Relaxed structures from a DFT study of W on Y's site in Y3Al5O12 (Ia-3d)

They can include metastable forms and reference structures, such as a clean host or a free molecule. Learned potentials proposed many of the starting structures, and made any amorphous part.

A periodic cell (Al20O48WY11, charge +3), relaxed in r2SCAN:
80
Lattice="6.0052 6.0052 -6.0052 6.0052 6.0052 6.0052 6.0052 -6.0052 -6.0052" pbc="T T T"
O 11.875 0.444 -10.133
Al 10.533 0 -9.012
Al 9.025 2.997 -8.992
O 13.151 2.133 -8.665
O 9.422 1.208 -8.4
Al 11.988 2.939 -7.505
O 8.419 3.396 -7.193
O 7.771 -0.366 -6.605
O 12.603 4.186 -6.402
O 6.61 -4.237 -6.347
O 11.423 1.753 -6.346
Al 8.993 -1.498 -5.999
Al 11.993 0.003 -5.979
Y 8.985 1.498 -6.004
Y 14.995 4.506 -6.013
Al 11.995 5.986 -6.003
Al 9.033 4.499 -5.945
O 6.597 1.82 -5.609
O 10.229 -0.373 -5.427
O 13.778 6.37 -5.412
O 7.871 5.657 -5.132
O 8.408 -2.666 -4.777
O 14.425 2.604 -4.826
O 9.598 3.339 -4.76
Y 6.017 -2.934 -4.536
Y 12.035 2.998 -4.503
Al 5.982 3.07 -4.509
O 6.36 -0.613 -4.232
O 12.424 0.577 -4.247
O 11.6 5.394 -4.213
O 8.599 1.24 -3.583
O 15.428 4.796 -3.619
O 4.828 2.409 -3.36
O 9.146 7.126 -3.45
O 13.247 8.411 -3.372
O 7.136 3.902 -3.345
Al 9.014 -2.978 -2.999
Y 4.501 -0.001 -3.005
Al 7.481 0.001 -3.005
Y 10.512 -0.004 -3.003
Al 9.03 2.972 -3.008
W 7.51 5.999 -2.999
Al 10.487 6.004 -3.006
Y 13.514 6.004 -3.005
O 4.826 -2.41 -2.651
O 10.793 2.419 -2.633
O 13.25 3.599 -2.639
O 9.155 4.873 -2.564
O 8.598 -1.237 -2.426
O 2.649 1.227 -2.392
O 5.861 5.564 -1.876
O 6.36 0.613 -1.778
O 11.599 6.617 -1.798
Y 6.012 2.927 -1.477
Al 12.028 2.992 -1.507
Y 12.032 9.012 -1.505
O 9.599 8.669 -1.252
O 8.408 2.664 -1.236
O 3.647 3.412 -1.222
O 7.879 6.346 -0.902
O 4.185 -0.357 -0.598
O 10.234 0.371 -0.582
O 11.369 4.222 -0.413
Y 2.993 1.524 -0.075
Al 9.035 7.508 -0.07
Al 8.996 1.495 -0.013
Al 11.995 6.023 -0.007
Y 9.004 4.478 0.072
O 6.607 4.234 0.333
O 11.422 10.257 0.336
O 5.362 1.782 0.406
O 10.189 6.36 0.592
O 9.653 2.591 1.216
Al 6.02 3.012 1.502
O 8.655 4.776 2.385
O 4.782 3.58 2.627
Al 7.536 6.004 2.998
Al 9.027 9.011 2.981
O 6.418 5.424 4.235
Al 6.001 5.998 5.974

A periodic cell (Al20O48WY11, charge +1, atomic moments summing to 1.9 μB), relaxed in r2SCAN:
80
Lattice="6.0052 6.0052 -6.0052 6.0052 6.0052 6.0052 6.0052 -6.0052 -6.0052" pbc="T T T"
O 11.756 0.612 -10.146
Al 10.535 -0.001 -9.011
Al 9.026 2.999 -9
O 13.248 2.247 -8.632
O 9.399 1.207 -8.399
Al 12.025 2.95 -7.512
O 8.412 3.387 -7.203
O 7.78 -0.363 -6.609
O 6.615 -4.225 -6.373
O 11.405 1.762 -6.374
O 12.609 4.196 -6.393
Al 8.997 -1.5 -6.009
Y 9.005 1.504 -6.004
Al 8.995 4.506 -5.956
Y 15.009 4.499 -6.012
Al 6.008 6.007 -5.994
Al 11.995 5.993 -6.006
O 6.604 1.808 -5.624
O 10.232 -0.377 -5.431
O 13.786 6.366 -5.408
O 7.773 5.626 -5.253
O 8.401 -2.638 -4.786
O 14.417 2.617 -4.814
O 9.616 3.368 -4.768
Y 6.024 -2.992 -4.512
Y 12.017 2.997 -4.512
Al 6.02 3.054 -4.504
O 6.366 -0.602 -4.229
O 12.399 0.587 -4.236
O 11.622 5.392 -4.213
O 8.623 1.229 -3.595
O 15.405 4.797 -3.618
O 9.264 7.14 -3.617
O 4.826 2.415 -3.37
O 7.242 3.758 -3.384
O 13.241 8.407 -3.367
Y 4.507 -0.001 -3.005
Al 7.495 -0.001 -3.006
Y 10.51 -0.001 -3.006
Al 3.021 3.004 -3.017
Al 9.008 3.016 -3.004
W 7.507 6.004 -3.005
Al 10.486 6.005 -3.006
Y 13.514 6.004 -3.006
Al 9.007 8.993 -3.007
O 4.826 -2.416 -2.64
O 10.789 2.424 -2.63
O 13.241 3.602 -2.644
O 8.624 -1.23 -2.416
O 2.645 1.221 -2.405
O 9.265 4.869 -2.393
O 5.751 5.391 -1.87
O 6.366 0.6 -1.783
O 11.622 6.616 -1.798
Y 6.023 2.99 -1.498
Al 12.025 3.002 -1.507
Y 12.017 9.011 -1.5
O 8.401 2.636 -1.226
O 3.621 3.386 -1.219
O 9.616 8.641 -1.243
O 7.774 6.383 -0.759
O 4.184 -0.365 -0.59
O 10.232 0.376 -0.581
O 11.395 4.217 -0.387
Al 8.995 7.502 -0.055
Y 2.987 1.508 -0.014
Al 8.997 1.498 -0.002
Y 8.992 4.497 0.009
Al 6.008 6.002 -0.018
Al 11.995 6.015 -0.005
O 5.39 1.786 0.381
O 6.615 4.224 0.362
O 11.405 10.247 0.362
O 10.19 6.369 0.584
O 9.626 2.618 1.213
Al 6.019 3.001 1.501
O 8.651 4.782 2.399
O 4.784 3.579 2.624
Al 7.521 6.004 2.999
O 6.393 5.416 4.229

A periodic cell (Al20O48WY11, charge -1), relaxed in r2SCAN:
80
Lattice="6.0052 6.0052 -6.0052 6.0052 6.0052 6.0052 6.0052 -6.0052 -6.0052" pbc="T T T"
O 11.608 0.659 -10.24
Al 10.541 -0.001 -9.008
O 13.288 2.388 -8.593
O 9.387 1.214 -8.406
Al 12.024 2.98 -7.506
O 8.415 3.375 -7.216
O 7.795 -0.359 -6.616
O 6.615 -4.229 -6.416
O 11.386 1.788 -6.375
O 12.602 4.216 -6.374
Al 9.012 -1.496 -6.019
Y 9.006 1.507 -6.011
Al 8.992 4.508 -5.98
Y 15.012 4.514 -6.006
Al 18 6.005 -6.001
O 6.6 1.803 -5.651
O 10.234 -0.363 -5.433
O 7.731 5.593 -5.375
O 13.798 6.374 -5.403
O 8.403 -2.587 -4.776
O 14.415 2.649 -4.807
O 9.63 3.376 -4.788
Y 6.069 -3.083 -4.495
Al 6.013 3.031 -4.512
Y 12.011 3.011 -4.507
O 6.369 -0.573 -4.223
O 12.374 0.613 -4.218
O 11.63 5.405 -4.215
O 9.412 7.244 -3.656
O 8.65 1.212 -3.618
O 15.385 4.798 -3.605
O 4.802 2.412 -3.378
O 7.255 3.601 -3.411
O 13.226 8.407 -3.369
W 7.509 6.148 -3.118
Al 3.021 -3 -3.016
Y 4.499 0.003 -3.004
Al 7.505 0.006 -3.009
Y 10.51 0.012 -3.011
Al 3.011 3.002 -2.999
Al 8.995 3.046 -3.01
Al 10.478 6.008 -3.001
Y 13.511 6.01 -3.006
O 4.818 -2.417 -2.644
O 10.787 2.431 -2.637
O 13.223 3.614 -2.641
O 8.643 -1.206 -2.396
O 2.635 1.222 -2.425
O 9.347 4.836 -2.349
O 6.369 0.592 -1.789
O 5.661 5.349 -1.83
O 11.638 6.608 -1.794
Al 12.008 3.017 -1.503
Y 6.029 3.052 -1.524
Y 12.013 9.011 -1.509
O 8.398 2.628 -1.229
O 3.59 3.358 -1.208
O 9.643 8.656 -1.222
O 4.189 -0.357 -0.586
O 10.219 0.379 -0.612
O 7.754 6.424 -0.626
O 11.421 4.214 -0.356
Al 5.987 0.015 0
Al 9.003 1.511 -0.003
Y 8.984 4.529 -0.049
Al 6.016 6.014 -0.045
Al 12 6.003 0
Al 8.997 7.518 -0.034
Y 2.94 1.49 0.086
O 5.429 1.803 0.357
O 6.622 4.234 0.374
O 11.378 10.231 0.358
O 10.204 6.382 0.588
O 9.586 2.649 1.202
Al 6.013 3.01 1.493
O 8.643 4.792 2.41
O 4.797 3.621 2.624
Al 3.022 3.006 3.005
Al 7.508 6.012 2.998
O 6.373 5.402 4.213

A periodic cell (Al20O48WY11, atomic moments summing to 1 μB), relaxed in r2SCAN:
80
Lattice="6.0052 6.0052 -6.0052 6.0052 6.0052 6.0052 6.0052 -6.0052 -6.0052" pbc="T T T"
O 11.697 0.616 -10.177
Al 10.529 -0.001 -9.011
O 13.249 2.313 -8.61
O 9.386 1.209 -8.406
Al 12.02 2.969 -7.504
O 8.411 3.371 -7.21
O 7.79 -0.367 -6.609
O 6.619 -4.231 -6.381
O 11.396 1.774 -6.369
O 12.61 4.204 -6.378
Al 9.004 -1.504 -6.008
Y 9.01 1.494 -6.007
Al 9.001 4.498 -5.975
Y 15.018 4.509 -6.01
Al 6.013 5.999 -5.988
O 6.604 1.8 -5.638
O 10.234 -0.378 -5.421
O 13.795 6.371 -5.407
O 7.772 5.602 -5.317
O 8.398 -2.631 -4.781
O 14.417 2.633 -4.806
O 9.625 3.363 -4.78
Y 6.034 -3.043 -4.497
Al 6.015 3.035 -4.511
Y 12.01 3 -4.499
O 6.366 -0.597 -4.224
O 12.393 0.597 -4.227
O 11.634 5.4 -4.216
O 8.631 1.221 -3.604
O 15.391 4.795 -3.61
O 9.325 7.171 -3.623
O 4.817 2.414 -3.37
O 7.244 3.691 -3.407
O 13.231 8.406 -3.373
Al 3.016 -3.003 -3.009
Y 4.501 -0.001 -3.007
Al 7.497 -0.001 -3.006
Y 10.512 -0.001 -3.005
Al 3.016 3.001 -3.002
Al 9.004 3.022 -3.01
W 7.511 6.004 -3.005
Al 10.492 6.004 -3.005
Y 13.512 6.004 -3.005
Al 9.004 8.987 -3.001
O 4.817 -2.416 -2.641
O 10.788 2.415 -2.628
O 13.231 3.603 -2.638
O 8.63 -1.222 -2.407
O 2.644 1.219 -2.408
O 9.325 4.838 -2.388
O 6.366 0.595 -1.787
O 5.692 5.389 -1.839
O 11.634 6.61 -1.795
Y 6.034 3.042 -1.517
Al 12.017 3.001 -1.501
Y 12.01 9.009 -1.509
O 8.398 2.63 -1.229
O 3.606 3.368 -1.209
O 9.624 8.645 -1.231
O 7.771 6.407 -0.694
O 4.195 -0.367 -0.592
O 10.234 0.376 -0.589
O 11.41 4.209 -0.369
Al 5.994 0.002 -0.004
Y 2.976 1.486 0.036
Al 9.005 1.503 -0.004
Y 8.983 4.519 -0.042
Al 6.013 6.009 -0.022
Al 12 6.001 -0.002
Al 9.001 7.511 -0.036
O 5.405 1.795 0.362
O 6.619 4.228 0.369
O 11.396 10.235 0.359
O 10.2 6.371 0.586
O 9.61 2.635 1.204
Al 6.011 3.002 1.495
O 8.649 4.784 2.402
O 4.783 3.588 2.622
Al 7.52 6.004 3
O 6.387 5.406 4.221

A periodic cell (Al20O48WY11, charge +2, atomic moments summing to 1 μB), relaxed in r2SCAN:
80
Lattice="6.0052 6.0052 -6.0052 6.0052 6.0052 6.0052 6.0052 -6.0052 -6.0052" pbc="T T T"
O 11.816 0.476 -10.146
Al 10.524 -0.001 -9.01
Al 9.023 3 -9.001
Al 15.01 3.011 -8.997
O 13.182 2.185 -8.636
O 9.405 1.21 -8.404
Al 12 2.951 -7.504
O 8.415 3.392 -7.204
O 7.778 -0.371 -6.603
O 6.612 -4.237 -6.354
O 11.411 1.765 -6.353
O 12.606 4.197 -6.398
Al 8.996 -1.504 -5.996
Al 12.012 0.012 -5.999
Y 8.997 1.5 -6.007
Al 9.021 4.497 -5.957
Y 15.003 4.504 -6.009
Al 11.998 5.995 -6.007
O 6.601 1.807 -5.617
O 10.233 -0.376 -5.428
O 13.784 6.375 -5.413
O 7.84 5.631 -5.191
O 8.404 -2.658 -4.775
O 14.42 2.611 -4.814
O 9.61 3.347 -4.771
Y 6.02 -2.97 -4.516
Y 12.024 3.001 -4.507
Al 5.995 3.055 -4.513
O 6.365 -0.618 -4.23
O 12.414 0.584 -4.238
O 11.616 5.398 -4.217
O 8.607 1.232 -3.591
O 15.411 4.793 -3.613
O 9.205 7.139 -3.481
O 4.822 2.41 -3.366
O 7.173 3.828 -3.379
O 13.243 8.412 -3.376
Y 4.507 -0.001 -3.005
Al 7.485 0 -3.005
Y 10.51 -0.001 -3.005
Al 3.018 3.003 -3.016
Al 9.009 2.992 -3.018
W 7.507 6.002 -3.004
Al 10.498 6.004 -3.005
Y 13.514 6.005 -3.006
O 4.82 -2.411 -2.645
O 10.788 2.422 -2.631
O 13.243 3.597 -2.636
O 9.208 4.865 -2.528
O 8.608 -1.232 -2.419
O 2.647 1.223 -2.389
O 5.808 5.527 -1.866
O 6.364 0.617 -1.781
O 11.616 6.611 -1.794
Y 6.019 2.967 -1.492
Al 12.025 2.99 -1.504
Y 12.023 9.007 -1.506
O 8.404 2.655 -1.237
O 3.639 3.402 -1.219
O 9.611 8.663 -1.24
O 7.842 6.377 -0.828
O 4.19 -0.361 -0.596
O 10.235 0.375 -0.583
O 11.377 4.217 -0.402
Al 9.021 7.511 -0.056
Y 2.991 1.512 -0.038
Al 8.997 1.502 -0.015
Y 8.996 4.49 0.031
Al 11.998 6.014 -0.004
Al 12.016 11.996 -0.012
O 6.611 4.236 0.343
O 11.41 10.244 0.34
O 5.371 1.786 0.397
O 10.194 6.364 0.59
O 9.645 2.602 1.212
Al 6.019 3.014 1.498
O 8.653 4.78 2.383
O 4.781 3.581 2.624
Al 7.531 6.004 2.999
O 6.409 5.419 4.231

A periodic cell (Al20O48WY11, charge -1), relaxed in r2SCAN:
80
Lattice="6.0052 6.0052 -6.0052 6.0052 6.0052 6.0052 6.0052 -6.0052 -6.0052" pbc="T T T"
O 11.634 0.668 -10.216
Al 10.548 0 -9.011
O 13.279 2.383 -8.602
O 9.388 1.209 -8.408
Al 12.029 2.971 -7.505
O 8.414 3.365 -7.213
O 7.795 -0.363 -6.616
O 6.618 -4.229 -6.399
O 11.384 1.778 -6.376
O 12.607 4.207 -6.371
Al 9.006 -1.506 -6.015
Al 12.008 0 -6.033
Y 9.01 1.501 -6.006
Al 8.992 4.499 -5.976
Y 15.014 4.509 -6.009
Al 6.003 6.003 -5.984
O 6.602 1.798 -5.647
O 10.225 -0.376 -5.415
O 7.742 5.595 -5.386
O 13.799 6.367 -5.4
O 8.399 -2.613 -4.782
O 14.42 2.639 -4.805
O 9.637 3.368 -4.784
Y 6.05 -3.06 -4.492
Al 6.025 3.033 -4.512
Y 12.011 3.001 -4.509
O 6.372 -0.582 -4.223
O 12.376 0.607 -4.217
O 11.634 5.402 -4.214
O 9.386 7.209 -3.674
O 8.647 1.21 -3.615
O 15.393 4.795 -3.607
O 4.816 2.418 -3.376
O 7.273 3.622 -3.413
O 13.227 8.4 -3.366
Al 3.018 -3.003 -3.012
Y 4.51 0 -3.003
Al 7.508 -0.001 -3.005
Y 10.508 -0.002 -3.006
Al 3.018 3.001 -3
Al 9.012 3.024 -3.007
W 7.51 6.007 -3.008
Al 10.473 6.004 -3.007
Y 13.514 6.006 -3.007
Al 9.012 8.984 -3.004
O 4.815 -2.418 -2.637
O 10.797 2.409 -2.632
O 13.226 3.609 -2.645
O 8.647 -1.212 -2.396
O 2.64 1.216 -2.426
O 9.386 4.8 -2.337
O 6.372 0.581 -1.788
O 5.629 5.335 -1.801
O 11.633 6.605 -1.796
Al 12.016 3.009 -1.501
Y 6.049 3.055 -1.514
Y 12.013 9.008 -1.507
O 8.399 2.61 -1.23
O 3.589 3.357 -1.211
O 9.636 8.641 -1.225
O 4.195 -0.369 -0.587
O 10.227 0.376 -0.597
O 7.742 6.412 -0.625
O 11.426 4.21 -0.359
Y 8.964 4.512 -0.06
Al 5.993 0.006 -0.003
Al 9.006 1.504 0.004
Al 11.999 5.998 -0.002
Al 8.991 7.508 -0.035
Y 2.962 1.486 0.054
O 5.421 1.794 0.354
O 6.617 4.227 0.388
O 11.383 10.229 0.362
O 10.199 6.371 0.582
O 9.595 2.647 1.205
Al 6.011 2.994 1.496
O 8.647 4.788 2.419
O 4.79 3.595 2.625
Al 7.507 6.004 3
O 6.37 5.397 4.212

A periodic cell (Al40O96WY23, charge +3), relaxed in r2SCAN:
160
Lattice="0 0 -12.0104 0 12.0104 0 12.0104 0 0" pbc="T T T"
Al 8.993 1.5 -11.993
Al 3 4.504 -11.985
Al 3.017 10.503 -11.958
O 11.428 10.251 -11.667
O 5.349 1.769 -11.607
O 6.608 4.208 -11.633
O 0.615 7.825 -11.604
O 7.772 0.365 -11.393
O 4.209 5.635 -11.371
O 10.232 6.373 -11.406
O 1.861 11.656 -11.133
O 9.662 2.6 -10.777
O 2.398 3.332 -10.767
O 8.426 8.647 -10.794
O 3.581 9.351 -10.769
Al 6.017 2.985 -10.508
Y 0.009 3.076 -10.529
Y 6.03 8.985 -10.517
Al 11.993 9.066 -10.515
O 0.366 5.386 -10.227
O 6.368 6.619 -10.212
O 5.586 11.403 -10.216
O 11.872 0.442 -10.127
O 8.65 4.783 -9.608
O 2.586 7.253 -9.579
O 9.427 10.806 -9.615
O 3.139 1.119 -9.449
O 7.238 2.385 -9.373
O 4.773 3.537 -9.38
O 10.84 8.411 -9.365
O 1.131 9.91 -9.356
Al 4.483 -0.001 -9.01
Y 7.505 0.001 -9.01
Al 10.528 0.003 -9.008
Al 3.006 3.029 -8.994
Al 9.024 3.002 -9.005
Al 1.479 6.006 -9.007
Y 4.505 6.002 -9.009
Al 7.513 6.006 -9.009
Y 10.502 6.005 -9.007
Al 3.021 8.978 -9.02
Al 9.025 9.01 -9.011
W 1.5 12.003 -9.001
O 1.14 2.127 -8.654
O 10.836 3.603 -8.648
O 4.779 8.469 -8.637
O 7.24 9.627 -8.644
O 3.149 10.882 -8.571
O 9.425 1.208 -8.402
O 2.586 4.76 -8.434
O 8.65 7.229 -8.408
O 11.862 11.574 -7.88
O 5.584 0.606 -7.803
O 6.367 5.392 -7.806
O 0.365 6.627 -7.788
Y 6.027 3.025 -7.501
Al 11.994 2.95 -7.5
Y 0.005 8.934 -7.483
Al 6.021 9.025 -7.508
O 2.399 8.679 -7.252
O 3.583 2.659 -7.248
O 8.423 3.364 -7.221
O 9.661 9.412 -7.237
O 1.869 0.348 -6.907
O 10.231 5.639 -6.608
O 4.209 6.376 -6.647
O 7.771 11.646 -6.625
O 0.612 4.19 -6.408
O 6.609 7.803 -6.383
O 5.35 10.24 -6.409
O 11.43 1.761 -6.349
Al 3.018 1.507 -6.063
Al 5.986 0.003 -6.008
Al 11.99 0.012 -5.976
Y 8.981 1.509 -5.983
Y 3.004 4.51 -5.986
Al 9.015 4.506 -6
Al -0.001 5.992 -6.003
Al 6.003 6.009 -6.008
Al 3 7.506 -6.033
Y 9.005 7.506 -5.999
Al 8.99 10.512 -6.022
Y 2.995 10.486 -5.931
O 0.602 10.254 -5.676
O 6.585 1.786 -5.645
O 5.39 4.222 -5.64
O 11.417 7.806 -5.628
O 10.232 11.64 -5.467
O 4.171 0.357 -5.408
O 7.792 5.639 -5.41
O 1.784 6.376 -5.423
O 2.386 2.596 -4.822
O 9.62 3.369 -4.786
O 3.594 8.63 -4.803
O 8.402 9.386 -4.8
Al 5.995 3.008 -4.503
Y 12.006 3.023 -4.497
Al 0.001 9.035 -4.503
Y 6.006 9.002 -4.503
O 0.414 0.572 -4.251
O 11.649 5.394 -4.22
O 5.627 6.613 -4.224
O 6.361 11.411 -4.227
O 8.643 1.204 -3.616
O 3.361 4.786 -3.616
O 9.383 7.226 -3.611
O 2.635 10.79 -3.624
O 4.779 2.399 -3.371
O 7.218 3.598 -3.37
O 1.216 8.425 -3.374
O 10.802 9.649 -3.373
Al 1.521 -0.001 -3.004
Y 4.509 0 -3.002
Al 7.498 0.001 -3.004
Y 10.505 0.002 -3
Al 3.001 3.003 -3.016
Al 9.007 3.002 -2.998
Y 1.5 6.004 -3.003
Al 4.499 6.004 -3.004
Y 7.505 6.004 -3.003
Al 10.511 6.007 -3.001
Al 3.001 9.005 -2.99
Al 9.007 9.01 -3.007
O 10.802 2.363 -2.632
O 1.216 3.585 -2.633
O 7.219 8.412 -2.637
O 4.78 9.611 -2.636
O 2.634 1.219 -2.383
O 9.384 4.786 -2.395
O 3.361 7.223 -2.392
O 8.644 10.808 -2.389
O 6.361 0.601 -1.78
O 5.627 5.397 -1.783
O 11.65 6.619 -1.783
O 0.414 11.437 -1.758
Al 0.001 2.977 -1.501
Y 6.006 3.008 -1.502
Al 5.996 9.002 -1.504
Y 12.008 8.989 -1.508
O 8.403 2.625 -1.205
O 3.594 3.379 -1.204
O 9.621 8.642 -1.22
O 2.388 9.411 -1.187
O 1.785 5.635 -0.583
O 7.793 6.372 -0.596
O 4.175 11.651 -0.599
O 10.238 0.372 -0.535
O 11.417 4.207 -0.377
O 5.39 7.788 -0.367
O 6.588 10.223 -0.362
O 0.602 1.759 -0.329
Y 2.992 1.522 -0.072
Y 9.005 4.504 -0.006
Al 0 6.019 -0.001
Al 6.004 6.001 0.001
Y 3.005 7.5 -0.02
Al 9.016 7.505 -0.006
Y 8.984 10.504 -0.022
Al 5.987 12.007 0
Al 12.003 11.997 -0.027

A periodic cell (Al40O96WY23, charge +1, atomic moments summing to 1.9 μB), relaxed in r2SCAN:
160
Lattice="0 0 -12.0104 0 12.0104 0 12.0104 0 0" pbc="T T T"
Al 0.004 0 -11.996
Al 8.996 1.501 -11.998
Al 3.003 4.506 -11.999
Al 0.003 6.01 -12.007
Al 6.007 6.005 -12.007
Al 2.984 10.511 -11.966
Al 5.986 12.007 -12.005
O 5.379 1.777 -11.624
O 6.611 4.214 -11.635
O 0.614 7.813 -11.622
O 11.41 10.245 -11.64
O 7.777 0.366 -11.399
O 4.215 5.636 -11.385
O 10.23 6.373 -11.404
O 1.768 11.633 -11.259
O 9.634 2.617 -10.785
O 2.394 3.361 -10.784
O 8.42 8.644 -10.795
O 3.603 9.378 -10.773
Y 0.019 3.015 -10.512
Al 6.017 2.99 -10.509
Y 6.013 9.003 -10.507
Al 0.019 9.052 -10.508
O 0.375 5.396 -10.225
O 6.373 6.616 -10.213
O 5.61 11.4 -10.211
O 11.761 0.611 -10.14
O 3.252 1.132 -9.619
O 8.656 4.786 -9.606
O 2.616 7.242 -9.595
O 9.403 10.807 -9.618
O 7.235 2.391 -9.374
O 4.778 3.557 -9.383
O 10.835 8.421 -9.373
O 1.235 9.76 -9.385
W 1.501 0 -9.007
Al 4.477 0 -9.008
Y 7.506 0 -9.008
Al 10.536 0 -9.008
Al 2.999 2.988 -9.007
Al 9.026 2.997 -9.004
Al 1.497 6.006 -9.007
Y 4.502 6.005 -9.008
Al 7.518 6.005 -9.008
Y 10.521 6.006 -9.007
Al 2.999 9.022 -9.008
Al 9.027 9.014 -9.012
O 1.235 2.251 -8.63
O 10.835 3.591 -8.642
O 4.778 8.453 -8.632
O 7.235 9.619 -8.642
O 9.402 1.204 -8.398
O 2.616 4.769 -8.42
O 8.656 7.224 -8.409
O 3.252 10.878 -8.397
O 11.76 11.399 -7.875
O 5.61 0.61 -7.804
O 6.373 5.395 -7.803
O 0.375 6.615 -7.79
Al 0.019 2.959 -7.508
Y 6.014 3.007 -7.509
Y 0.018 8.996 -7.503
Al 6.017 9.02 -7.507
O 3.603 2.633 -7.242
O 8.42 3.366 -7.221
O 2.394 8.65 -7.231
O 9.634 9.394 -7.23
O 1.767 0.378 -6.757
O 10.23 5.638 -6.611
O 4.215 6.374 -6.63
O 7.778 11.644 -6.617
O 11.41 1.766 -6.375
O 0.614 4.198 -6.393
O 6.611 7.797 -6.381
O 5.379 10.233 -6.391
Al 0.003 0.001 -6.02
Al 5.986 0.004 -6.011
Al 2.983 1.5 -6.049
Y 8.999 1.499 -6.001
Y 3.005 4.5 -6.002
Al 9.017 4.504 -6.004
Al 0.003 6.001 -6.008
Al 6.007 6.006 -6.009
Al 3.003 7.505 -6.017
Y 9.013 7.511 -6.006
Y 2.984 10.506 -5.993
Al 8.996 10.51 -6.017
O 6.593 1.787 -5.642
O 5.395 4.218 -5.641
O 11.414 7.803 -5.637
O 0.609 10.234 -5.647
O 10.234 11.635 -5.451
O 4.177 0.365 -5.417
O 7.796 5.637 -5.407
O 1.789 6.371 -5.41
O 2.388 2.614 -4.81
O 9.618 3.367 -4.789
O 3.599 8.64 -4.8
O 8.402 9.384 -4.794
Al 5.996 3.004 -4.504
Y 12.008 3.006 -4.508
Al -0.001 9.02 -4.502
Y 5.999 9.009 -4.509
O 0.387 0.588 -4.239
O 11.646 5.398 -4.221
O 5.632 6.609 -4.222
O 6.356 11.412 -4.222
O 8.639 1.205 -3.613
O 3.366 4.787 -3.61
O 9.381 7.224 -3.607
O 2.627 10.793 -3.611
O 4.782 2.397 -3.37
O 7.216 3.601 -3.37
O 1.213 8.412 -3.368
O 10.797 9.633 -3.371
Al 1.505 0 -3.003
Y 4.492 0 -3.002
Al 7.495 0 -3.003
Y 10.51 0 -3.002
Al 2.999 2.999 -3.007
Al 9.006 2.999 -3.002
Y 1.501 6.005 -3.003
Al 4.501 6.005 -3.003
Y 7.506 6.005 -3.003
Al 10.512 6.005 -3.002
Al 3 9.011 -2.998
Al 9.006 9.012 -3.003
O 10.797 2.377 -2.633
O 1.213 3.597 -2.637
O 7.216 8.409 -2.635
O 4.783 9.614 -2.635
O 2.627 1.217 -2.393
O 9.38 4.786 -2.398
O 3.366 7.224 -2.396
O 8.639 10.805 -2.392
O 6.356 0.599 -1.784
O 5.632 5.4 -1.784
O 11.646 6.612 -1.784
O 0.386 11.423 -1.766
Al 0 2.991 -1.503
Y 5.999 3.002 -1.496
Al 5.996 9.006 -1.502
Y 12.008 9.004 -1.497
O 8.402 2.627 -1.211
O 3.599 3.371 -1.205
O 9.618 8.643 -1.216
O 2.388 9.396 -1.195
O 10.234 0.376 -0.554
O 1.789 5.64 -0.595
O 7.796 6.373 -0.599
O 4.178 11.645 -0.587
O 0.609 1.777 -0.358
O 11.414 4.208 -0.368
O 5.395 7.792 -0.364
O 6.593 10.223 -0.363
Y 2.984 1.505 -0.011
Y 9.013 4.5 0.001
Y 3.004 7.51 -0.003
Al 9.017 7.506 -0.002
Y 8.999 10.511 -0.004
